Relaxed structures: Bi3SbS3Te3

A uniaxial stress strained Bi3SbS3Te3 along [1-100]. Positive strain is tensile. Indices refer to the conventional cell of the ordered crystal (R3m). The atoms and the rest of the lattice relaxed, so that the only stress is the imposed one.

Bi3SbS3Te3 (R3m), -1% uniaxial strain along [1-100], relaxed in PBE+D3(BJ) (VASP):
{"group": "Cm", "cell": {"a": 7.135, "b": 4.174, "c": 19.375, "beta": 97.44}, "sites": [["Bi", "2a", 0.191, 0, 0.5703], ["Bi", "2a", 0.209, 0.5, 0.1298], ["Bi", "2a", 0.3019, 0, 0.907], ["S", "2a", 0.1084, 0, 0.3255], ["S", "2a", 0.3994, 0, 0.2001], ["S", "2a", 0.4931, 0, 0.4795], ["Sb", "2a", 0.2991, 0.5, 0.3917], ["Te", "2a", 0.0057, 0, 0.0185], ["Te", "2a", 0.103, 0.5, 0.8105], ["Te", "2a", 0.3894, 0.5, 0.6671]]}

Bi3SbS3Te3 (R3m), +1% uniaxial strain along [1-100], relaxed in PBE+D3(BJ) (VASP):
{"group": "Cm", "cell": {"a": 7.279, "b": 4.149, "c": 19.204, "beta": 96.9}, "sites": [["Bi", "2a", 0.189, 0, 0.57], ["Bi", "2a", 0.2113, 0.5, 0.1303], ["Bi", "2a", 0.3029, 0, 0.907], ["S", "2a", 0.1085, 0, 0.3256], ["S", "2a", 0.4011, 0, 0.2002], ["S", "2a", 0.4934, 0, 0.4794], ["Sb", "2a", 0.2942, 0.5, 0.3914], ["Te", "2a", 0.0069, 0, 0.0187], ["Te", "2a", 0.1041, 0.5, 0.8104], ["Te", "2a", 0.3887, 0.5, 0.6669]]}

Bi3SbS3Te3 (R3m), +2% uniaxial strain along [1-100], relaxed in PBE+D3(BJ) (VASP):
{"group": "Cm", "cell": {"a": 7.351, "b": 4.138, "c": 19.122, "beta": 96.67}, "sites": [["Bi", "2a", 0.1859, 0, 0.57], ["Bi", "2a", 0.2149, 0.5, 0.1305], ["Bi", "2a", 0.3059, 0, 0.907], ["S", "2a", 0.1066, 0, 0.3255], ["S", "2a", 0.4042, 0, 0.2001], ["S", "2a", 0.4936, 0, 0.4794], ["Sb", "2a", 0.2841, 0.5, 0.3913], ["Te", "2a", 0.0101, 0, 0.0187], ["Te", "2a", 0.1069, 0.5, 0.8104], ["Te", "2a", 0.3877, 0.5, 0.6669]]}

Bi3SbS3Te3 (R3m), +2% uniaxial strain along [1-100], other dimensions held, relaxed in PBE+D3(BJ) (VASP):
{"group": "Cm", "cell": {"a": 7.351, "b": 4.161, "c": 19.298, "beta": 97.29}, "sites": [["Bi", "2a", 0.197, 0.5, 0.0926], ["Bi", "2a", 0.2849, 0, 0.8704], ["Bi", "2a", 0.3116, 0.5, 0.4301], ["S", "2a", 0.0056, 0.5, 0.5203], ["S", "2a", 0.0942, 0.5, 0.8016], ["S", "2a", 0.3946, 0.5, 0.6731], ["Sb", "2a", 0.2154, 0, 0.6079], ["Te", "2a", 0.1085, 0, 0.3341], ["Te", "2a", 0.3973, 0, 0.1884], ["Te", "2a", 0.4908, 0.5, 0.9816]]}
